Crystal record: Sn2HfO4 (P42/mbc)

Sn2HfO4 was built from Sn2TiO4 (P42/mbc) by replacing Ti by Hf.

How was it computed?
HSE06: hybrid DFT, gave the structure
r2SCAN: meta-GGA DFT, relaxed for itself
MACE-MPA-0: machine-learned potential, relaxed for itself

Computing times, on virtual CPUs of a shared AMD EPYC server
Method | k-points | One run
HSE06 | 2×2×3 | 1.8 min on 2 CPUs
r2SCAN | 3×3×4 | 63 s on 2 CPUs
r2SCAN+D3(BJ)-ATM | 3×3×4 | 46 s on 2 CPUs
B3LYP | 2×2×3 | 71 s on 4 CPUs
MACE-MPA-0 | n/a | under 1 s on 1 CPU
One run is the wall time to compute the 28-atom cell from scratch, at fixed geometry with those k-points, plus any analysis of its bands, orbitals and charges, which differs between methods. Semilocal runs correct the energies, forces and stresses of HSE06 and B3LYP for a coarse k-mesh, and a single run's time leaves them out.

The HSE06 k-mesh is coarse, which can put its gap about 0.05 eV off.

Where are the atoms?
data_Sn2HfO4
_symmetry_space_group_name_H-M 'P42/mbc'
_symmetry_Int_Tables_number 135
_cell_length_a 8.782
_cell_length_b 8.782
_cell_length_c 6.289
_cell_angle_alpha 90
_cell_angle_beta 90
_cell_angle_gamma 90
loop_
_atom_site_label
_atom_site_fract_x
_atom_site_fract_y
_atom_site_fract_z
O1 0.1689 0.3311 0.25
O2 0.3987 0.1196 0
Hf1 0 0.5 0.25
Sn1 0.1532 0.1687 0

Hf has 6 O at 2.09 to 2.10 Å; Sn has 3 O at 2.13 to 2.20 Å.

What does the calculation predict?
Property | Method and value
Band gap (eV) | HSE06 gives 2.71, r2SCAN gives 2.22
Formation energy (eV/atom) | HSE06 gives −2.205, r2SCAN gives −2.352, MACE-MPA-0 gives −2.375
Volume per atom (Å³) | HSE06 gives 17.32, r2SCAN gives 17.21, MACE-MPA-0 gives 17.55
Bulk modulus (GPa) | HSE06 gives 62, r2SCAN gives 64, MACE-MPA-0 gives 55
Harmonic-mean electron mass (m_e) | r2SCAN gives 0.466

In HSE06 the gap is nearly direct. The hybrid B3LYP in a DFT program disagrees on the band gap, giving 3.44 eV.

What is known of its stability?
At 0 K, PBEsol in a DFT program finds no imaginary vibration at the zone centre.